Relaxed structures: MgZnSe2

In MgZnSe2, every Zn atom was replaced by Ca, Cd or Hg. Each began in the structure of MgZnSe2, and the atoms and the lattice relaxed within its symmetry.

MgZnSe2 (R3m), relaxed in GAM (VASP):
{"group": "R3m", "cell": {"a": 4.201, "c": 20.576}, "sites": [["Mg", "3a", 0, 0, 0.0005], ["Se", "3a", 0, 0, 0.3769], ["Se", "3a", 0, 0, 0.8732], ["Zn", "3a", 0, 0, 0.4995]]}

MgCaSe2 (R3m), relaxed in PBEsol (our DFT code):
{"group": "R3m", "cell": {"a": 4.358, "c": 21.965}, "sites": [["Ca", "3a", 0, 0, 0.5014], ["Mg", "3a", 0, 0, 0.0007], ["Se", "3a", 0, 0, 0.1171], ["Se", "3a", 0, 0, 0.6307]]}

MgCaSe2 (R3m), relaxed in GAM (VASP):
{"group": "R3m", "cell": {"a": 4.462, "c": 22.288}, "sites": [["Ca", "3a", 0, 0, 0.4994], ["Mg", "3a", 0, 0, 0.999], ["Se", "3a", 0, 0, 0.3693], ["Se", "3a", 0, 0, 0.8824]]}

MgCdSe2 (R3m), relaxed in GAM (VASP):
{"group": "R3m", "cell": {"a": 4.369, "c": 21.373}, "sites": [["Cd", "3a", 0, 0, 0.501], ["Mg", "3a", 0, 0, 0.999], ["Se", "3a", 0, 0, 0.1212], ["Se", "3a", 0, 0, 0.6288]]}

MgHgSe2 (R3m), relaxed in GAM (VASP):
{"group": "R3m", "cell": {"a": 4.406, "c": 21.441}, "sites": [["Hg", "3a", 0, 0, 0.5014], ["Mg", "3a", 0, 0, 0.998], ["Se", "3a", 0, 0, 0.1203], ["Se", "3a", 0, 0, 0.6302]]}

MgCdSe2 (R3m), held on the lattice of MgZnSe2, relaxed in r2SCAN (our DFT code):
{"group": "R3m", "cell": {"a": 4.101, "c": 20.174}, "sites": [["Cd", "3a", 0, 0, 0.5018], ["Mg", "3a", 0, 0, 0.9985], ["Se", "3a", 0, 0, 0.121], ["Se", "3a", 0, 0, 0.6285]]}

MgCdSe2 (R3m), held on the lattice of MgZnSe2, relaxed in GAM (VASP):
{"group": "R3m", "cell": {"a": 4.201, "c": 20.577}, "sites": [["Cd", "3a", 0, 0, 0.5015], ["Mg", "3a", 0, 0, 0.9984], ["Se", "3a", 0, 0, 0.1205], ["Se", "3a", 0, 0, 0.6294]]}
